Relaxed structures: Ba2CaS3

Films of Ba2CaS3 with (100) faces were cut to different thicknesses. Each has the bulk's composition, and bare surfaces. Indices refer to the conventional cell of the ordered crystal (Immm). The in-plane lattice was held at the bulk's, and all atoms relaxed.

Ba2CaS3 (Immm), relaxed in HSE06 (VASP):
{"group": "Immm", "cell": {"a": 4.338, "b": 6.236, "c": 13.146}, "sites": [["Ba", "4i", 0, 0, 0.3326], ["Ca", "2a", 0, 0, 0], ["S", "2d", 0, 0.5, 0], ["S", "4j", 0, 0.5, 0.3493]]}

The (100) surface of Ba2CaS3 (Immm), 4.3 Å film, relaxed in HSE06 (VASP):
12
Lattice="13.1452 0 0 0 6.2358 0 0 0 15.1443" pbc="T T F"
S 0 3.118 5.238
Ca 0 0 5.523
Ba 2.817 3.118 6.08
Ba 10.328 3.118 6.08
S 2.587 0 6.26
S 10.559 0 6.26
S 3.986 3.118 8.884
S 9.159 3.118 8.884
Ba 3.755 0 9.064
Ba 9.39 0 9.064
Ca 6.573 3.118 9.621
S 6.573 0 9.906

The (100) surface of Ba2CaS3 (Immm), 4.3 Å film, relaxed in PBEsol (VASP):
12
Lattice="12.9995 0 0 0 6.1654 0 0 0 15.1443" pbc="T T F"
S 0 3.083 5.327
Ca 0 0 5.585
Ba 2.82 3.083 6.076
Ba 10.179 3.083 6.076
S 2.575 0 6.281
S 10.424 0 6.281
S 3.924 3.083 8.864
S 9.075 3.083 8.864
Ba 3.679 0 9.068
Ba 9.32 0 9.068
Ca 6.5 3.083 9.559
S 6.5 0 9.817

The (100) surface of Ba2CaS3 (Immm), 4.3 Å film, relaxed in r2SCAN (VASP):
12
Lattice="13.1791 0 0 0 6.2487 0 0 0 15.1443" pbc="T T F"
S 0 3.124 5.243
Ca 0 0 5.523
Ba 2.839 3.124 6.063
Ba 10.34 3.124 6.063
S 2.591 0 6.262
S 10.589 0 6.262
S 3.999 3.124 8.883
S 9.18 3.124 8.883
Ba 3.75 0 9.081
Ba 9.429 0 9.081
Ca 6.59 3.124 9.622
S 6.59 0 9.902

The (100) surface of Ba2CaS3 (Immm), 6.4 Å film, relaxed in HSE06 (VASP):
18
Lattice="13.1452 0 0 0 6.2358 0 0 0 17.2885" pbc="T T F"
S 6.573 0 6.457
Ba 2.165 3.118 6.501
Ba 10.98 3.118 6.501
S 2.017 0 6.592
S 11.128 0 6.592
Ca 6.573 3.118 6.807
Ca 0 0 8.644
Ba 4.351 0 8.644
Ba 8.794 0 8.644
S 0 3.118 8.644
S 4.519 3.118 8.644
S 8.626 3.118 8.644
Ca 6.573 3.118 10.481
S 2.017 0 10.696
S 11.128 0 10.696
S 6.573 0 10.831
Ba 2.165 3.118 10.787
Ba 10.98 3.118 10.787

The (100) surface of Ba2CaS3 (Immm), 6.4 Å film, relaxed in PBEsol (VASP):
18
Lattice="12.9995 0 0 0 6.1654 0 0 0 17.2885" pbc="T T F"
S 6.5 0 6.483
Ba 2.142 3.083 6.516
Ba 10.857 3.083 6.516
S 1.988 0 6.618
S 11.012 0 6.618
Ca 6.5 3.083 6.82
Ca 0 0 8.644
Ba 4.298 0 8.644
Ba 8.701 0 8.644
S 0 3.083 8.644
S 4.462 3.083 8.644
S 8.537 3.083 8.644
Ca 6.5 3.083 10.468
S 1.988 0 10.671
S 11.012 0 10.671
S 6.5 0 10.805
Ba 2.142 3.083 10.772
Ba 10.857 3.083 10.772

The (100) surface of Ba2CaS3 (Immm), 6.4 Å film, relaxed in r2SCAN (VASP):
18
Lattice="13.1791 0 0 0 6.2487 0 0 0 17.2885" pbc="T T F"
S 6.59 0 6.451
Ba 2.171 3.124 6.487
Ba 11.008 3.124 6.487
S 2.016 0 6.593
S 11.163 0 6.593
Ca 6.59 3.124 6.8
Ca 0 0 8.644
Ba 4.359 0 8.644
Ba 8.82 0 8.644
S 0 3.124 8.644
S 4.535 3.124 8.644
S 8.644 3.124 8.644
Ca 6.59 3.124 10.488
S 2.016 0 10.695
S 11.163 0 10.695
S 6.59 0 10.838
Ba 2.171 3.124 10.802
Ba 11.008 3.124 10.802

The (100) surface of Ba2CaS3 (Immm), 8.6 Å film, relaxed in HSE06 (VASP):
24
Lattice="13.1452 0 0 0 6.2358 0 0 0 19.4328" pbc="T T F"
S 6.573 0 6.438
Ba 2.211 3.118 6.494
Ba 10.935 3.118 6.494
S 2.039 0 6.629
S 11.106 0 6.629
Ca 6.573 3.118 6.846
Ca 0 0 8.453
Ba 4.4 0 8.534
Ba 8.745 0 8.534
S 0 3.118 8.503
S 4.509 3.118 8.541
S 8.636 3.118 8.541
S 2.064 0 10.892
S 6.573 0 10.93
S 11.081 0 10.892
Ba 2.172 3.118 10.898
Ba 10.973 3.118 10.898
Ca 6.573 3.118 10.98
Ca 0 0 12.586
S 4.533 3.118 12.803
S 8.612 3.118 12.803
Ba 4.362 0 12.939
Ba 8.783 0 12.939
S 0 3.118 12.995

The (100) surface of Ba2CaS3 (Immm), 8.6 Å film, relaxed in PBEsol (VASP):
24
Lattice="12.9995 0 0 0 6.1654 0 0 0 19.4328" pbc="T T F"
S 6.5 0 6.477
Ba 2.191 3.083 6.516
Ba 10.808 3.083 6.516
S 2.012 0 6.688
S 10.987 0 6.688
Ca 6.5 3.083 6.854
Ca 0 0 8.503
S 0 3.083 8.51
Ba 4.353 0 8.569
Ba 8.646 0 8.569
S 4.462 3.083 8.551
S 8.538 3.083 8.551
S 2.038 0 10.882
S 6.5 0 10.922
S 10.962 0 10.882
Ba 2.147 3.083 10.864
Ca 6.5 3.083 10.929
Ba 10.853 3.083 10.864
Ca 0 0 12.578
S 4.487 3.083 12.744
S 8.512 3.083 12.744
Ba 4.308 0 12.916
Ba 8.691 0 12.916
S 0 3.083 12.955

The (100) surface of Ba2CaS3 (Immm), 8.6 Å film, relaxed in r2SCAN (VASP):
24
Lattice="13.1791 0 0 0 6.2487 0 0 0 19.4328" pbc="T T F"
S 6.59 0 6.431
Ba 2.22 3.124 6.476
Ba 10.959 3.124 6.476
S 2.039 0 6.636
S 11.14 0 6.636
Ca 6.59 3.124 6.836
Ca 0 0 8.469
Ba 4.411 0 8.544
Ba 8.768 0 8.544
S 0 3.124 8.498
S 4.529 3.124 8.544
S 8.65 3.124 8.544
S 2.06 0 10.888
S 6.59 0 10.935
S 11.119 0 10.888
Ba 2.179 3.124 10.889
Ba 11.001 3.124 10.889
Ca 6.59 3.124 10.964
Ca 0 0 12.597
S 4.551 3.124 12.796
S 8.629 3.124 12.796
Ba 4.369 0 12.957
Ba 8.81 0 12.957
S 0 3.124 13.002
